Relaxed structures: ZrTiSeS3O2

Biaxial strain was applied to a sheet of ZrTiSeS3O2 in its plane. Positive strain is tensile. Only the atoms relaxed in the strained cells.

A sheet of ZrTiSeS3O2, +1% biaxial strain in its plane, relaxed in PBEsol (VASP):
8
Lattice="4.8726 0 0 0 3.4251 0 0 0 18.7519" pbc="T T F"
Se 2.274 1.713 6.417
O 4.024 1.713 7.044
Ti 3.26 0 8.04
S 0.777 0 8.89
S 3.202 1.713 9.848
Zr 0.774 1.713 10.826
O 1.552 0 11.937
S 4.779 0 12.472

A sheet of ZrTiSeS3O2, +2% biaxial strain in its plane, relaxed in PBEsol (VASP):
8
Lattice="4.9208 0 0 0 3.4591 0 0 0 18.7519" pbc="T T F"
Se 2.314 1.73 6.437
O 4.059 1.73 7.066
Ti 3.298 0 8.054
S 0.779 0 8.887
S 3.229 1.73 9.854
Zr 0.779 1.73 10.813
O 1.555 0 11.912
S 4.833 0 12.449

A sheet of ZrTiSeS3O2, +4% biaxial strain in its plane, relaxed in PBEsol (VASP):
8
Lattice="5.0173 0 0 0 3.5269 0 0 0 18.7519" pbc="T T F"
Se 2.396 1.763 6.48
O 4.134 1.763 7.11
Ti 3.377 0 8.082
S 0.779 0 8.882
S 3.281 1.763 9.866
Zr 0.788 1.763 10.786
O 1.56 0 11.863
S 4.94 0 12.402
